Computed properties of GaB2Al3As6 (P31m)

GaB2Al3As6 was built from GaAlAs2 (P3m1; itself made from GaAs by substitution) by replacing 66.7% of the Ga by B in an ordered pattern.

Method
Structure relaxed by PBEsol in the program VASP. Relaxed separately: the machine-learned potential SevenNet-0.

Computing times, on virtual CPUs of a shared server
Method | k-points | One run
PBEsol (VASP) | 4×4×4 | 1.8 min on 1 CPU
SevenNet-0 | n/a | under 1 s on 1 CPU
One run is the wall time to compute the 12-atom cell from scratch, at fixed geometry with those k-points, plus any analysis of its bands, orbitals and charges, which differs between methods.

Structure
{"space_group": "P31m (No. 157)", "abc_angstrom": [6.531, 6.531, 6.326], "angles": [90, 90, 120], "sites": [["Al", "3c", 0, 0.3482, 0.4982], ["B", "2b", 0.3333, 0.6667, 0.9986], ["Ga", "1a", 0, 0, 0.9958], ["As", "2b", 0.3333, 0.6667, 0.6685], ["As", "1a", 0, 0, 0.6078], ["As", "3c", 0, 0.3757, 0.1079]]}

Al has 4 As at 2.38 to 2.48 Å; Ga has 4 As at 2.45 to 2.55 Å; B has 4 As at 2.09 to 2.17 Å.

Stability
At 0 K, PBEsol finds no imaginary vibration at the zone centre. Its PBEsol energy of mixing from GaAlAs2 and BAlAs2 in the P3m1 structure is −27 meV/atom.

Properties
Property | PBEsol | SevenNet-0
Band gap (eV) | 0.53 | n/a
Formation energy (eV/atom) | −0.133 | −0.158
Volume per atom (Å³) | 19.48 | 20.02
Bulk modulus (GPa) | 85 | 74
Harmonic-mean hole mass (m_e) | 0.23 | n/a
Shear modulus (GPa) | 52 | 32

In PBEsol the gap is direct in this ordered cell; the valence edge is mainly As p.